Relaxed structures: AgAlSe2

In AgAlSe2, every Al atom was replaced by Sc, Ga or In. Each began in the structure of AgAlSe2, and the atoms and the lattice relaxed within its symmetry.

AgAlSe2 (P42/m), relaxed in HSE06 (VASP):
{"group": "P4_2/m", "cell": {"a": 6.51, "c": 6.151}, "sites": [["Ag", "2c", 0, 0.5, 0], ["Al", "2e", 0, 0, 0.25], ["Se", "4j", 0.1827, 0.7814, 0.5]]}

AgAlSe2 (P42/m), relaxed in PBEsol (VASP):
{"group": "P4_2/m", "cell": {"a": 6.061, "c": 6.11}, "sites": [["Ag", "2c", 0, 0.5, 0], ["Al", "2e", 0, 0, 0.25], ["Se", "4j", 0.1797, 0.7469, 0.5]]}

AgAlSe2 (P42/m), relaxed in LAK (VASP):
{"group": "P4_2/m", "cell": {"a": 6.433, "c": 6.134}, "sites": [["Ag", "2c", 0, 0.5, 0], ["Al", "2e", 0, 0, 0.25], ["Se", "4j", 0.177, 0.7693, 0.5]]}

AgAlSe2 (P42/m), relaxed in OFR2 (VASP):
{"group": "P4_2/m", "cell": {"a": 6.101, "c": 6.105}, "sites": [["Ag", "2c", 0, 0.5, 0], ["Al", "2e", 0, 0, 0.25], ["Se", "4j", 0.1786, 0.7501, 0.5]]}

AgAlSe2 (P42/m), relaxed in AM05 (SIESTA):
{"group": "P4_2/m", "cell": {"a": 6.193, "c": 6.148}, "sites": [["Ag", "2c", 0, 0.5, 0], ["Al", "2e", 0, 0, 0.25], ["Se", "4j", 0.1778, 0.752, 0.5]]}

AgScSe2 (P42/m), unstable to distortion according to a learned potential, relaxed in PBEsol (VASP):
{"group": "P4_2/m", "cell": {"a": 5.89, "c": 6.701}, "sites": [["Ag", "2c", 0, 0.5, 0], ["Sc", "2e", 0, 0, 0.25], ["Se", "4j", 0.1866, 0.7231, 0.5]]}

AgScSe2 (P42/m), unstable to distortion according to a learned potential, relaxed in r2SCAN (VASP):
{"group": "P4_2/m", "cell": {"a": 6.07, "c": 6.795}, "sites": [["Ag", "2c", 0, 0.5, 0], ["Sc", "2e", 0, 0, 0.25], ["Se", "4j", 0.187, 0.7361, 0.5]]}

AgScSe2 (P42/m), unstable to distortion according to a learned potential, relaxed in LAK (VASP):
{"group": "P4_2/m", "cell": {"a": 6.227, "c": 6.84}, "sites": [["Ag", "2c", 0, 0.5, 0], ["Sc", "2e", 0, 0, 0.25], ["Se", "4j", 0.1846, 0.7423, 0.5]]}

AgScSe2 (P42/m), unstable to distortion according to a learned potential, relaxed in OFR2 (VASP):
{"group": "P4_2/m", "cell": {"a": 5.935, "c": 6.71}, "sites": [["Ag", "2c", 0, 0.5, 0], ["Sc", "2e", 0, 0, 0.25], ["Se", "4j", 0.1866, 0.7263, 0.5]]}

AgGaSe2 (P42/m), relaxed in HSE06 (VASP):
{"group": "P4_2/m", "cell": {"a": 6.615, "c": 6.308}, "sites": [["Ag", "2c", 0, 0.5, 0], ["Ga", "2e", 0, 0, 0.25], ["Se", "4j", 0.1858, 0.7902, 0.5]]}

AgGaSe2 (P42/m), relaxed in PBEsol (VASP):
{"group": "P4_2/m", "cell": {"a": 6.143, "c": 6.261}, "sites": [["Ag", "2c", 0, 0.5, 0], ["Ga", "2e", 0, 0, 0.25], ["Se", "4j", 0.1822, 0.7553, 0.5]]}

AgGaSe2 (P42/m), relaxed in LAK (VASP):
{"group": "P4_2/m", "cell": {"a": 6.483, "c": 6.36}, "sites": [["Ag", "2c", 0, 0.5, 0], ["Ga", "2e", 0, 0, 0.25], ["Se", "4j", 0.1799, 0.7735, 0.5]]}

AgGaSe2 (P42/m), relaxed in OFR2 (VASP):
{"group": "P4_2/m", "cell": {"a": 6.161, "c": 6.248}, "sites": [["Ag", "2c", 0, 0.5, 0], ["Ga", "2e", 0, 0, 0.25], ["Se", "4j", 0.1806, 0.7563, 0.5]]}

AgInSe2 (P42/m), relaxed in PBEsol (VASP) (doubtful: two programs disagree under PBEsol):
{"group": "P4_2/m", "cell": {"a": 6.103, "c": 6.841}, "sites": [["Ag", "2c", 0, 0.5, 0], ["In", "2e", 0, 0, 0.25], ["Se", "4j", 0.1952, 0.7373, 0.5]]}

AgInSe2 (P42/m), relaxed in LAK (VASP):
{"group": "P4_2/m", "cell": {"a": 6.399, "c": 6.946}, "sites": [["Ag", "2c", 0, 0.5, 0], ["In", "2e", 0, 0, 0.25], ["Se", "4j", 0.192, 0.7518, 0.5]]}

AgInSe2 (P42/m), relaxed in AM05 (SIESTA):
{"group": "P4_2/m", "cell": {"a": 6.346, "c": 6.894}, "sites": [["Ag", "2c", 0, 0.5, 0], ["In", "2e", 0, 0, 0.25], ["Se", "4j", 0.195, 0.7512, 0.5]]}

AgGaSe2 (P42/m), held on the lattice of AgAlSe2, relaxed in HSE06 (VASP):
{"group": "P4_2/m", "cell": {"a": 6.511, "c": 6.151}, "sites": [["Ag", "2c", 0, 0.5, 0], ["Ga", "2e", 0, 0, 0.25], ["Se", "4j", 0.1857, 0.7794, 0.5]]}

AgGaSe2 (P42/m), held on the lattice of AgAlSe2, relaxed in PBEsol (VASP):
{"group": "P4_2/m", "cell": {"a": 6.061, "c": 6.11}, "sites": [["Ag", "2c", 0, 0.5, 0], ["Ga", "2e", 0, 0, 0.25], ["Se", "4j", 0.1827, 0.7457, 0.5]]}

AgGaSe2 (P42/m), held on the lattice of AgAlSe2, relaxed in r2SCAN (VASP):
{"group": "P4_2/m", "cell": {"a": 6.256, "c": 6.116}, "sites": [["Ag", "2c", 0, 0.5, 0], ["Ga", "2e", 0, 0, 0.25], ["Se", "4j", 0.1825, 0.7588, 0.5]]}

AgGaSe2 (P42/m), held on the lattice of AgAlSe2, relaxed in LAK (VASP):
{"group": "P4_2/m", "cell": {"a": 6.437, "c": 6.134}, "sites": [["Ag", "2c", 0, 0.5, 0], ["Ga", "2e", 0, 0, 0.25], ["Se", "4j", 0.1817, 0.7655, 0.5]]}

AgGaSe2 (P42/m), held on the lattice of AgAlSe2, relaxed in OFR2 (VASP):
{"group": "P4_2/m", "cell": {"a": 6.1, "c": 6.105}, "sites": [["Ag", "2c", 0, 0.5, 0], ["Ga", "2e", 0, 0, 0.25], ["Se", "4j", 0.1815, 0.7487, 0.5]]}
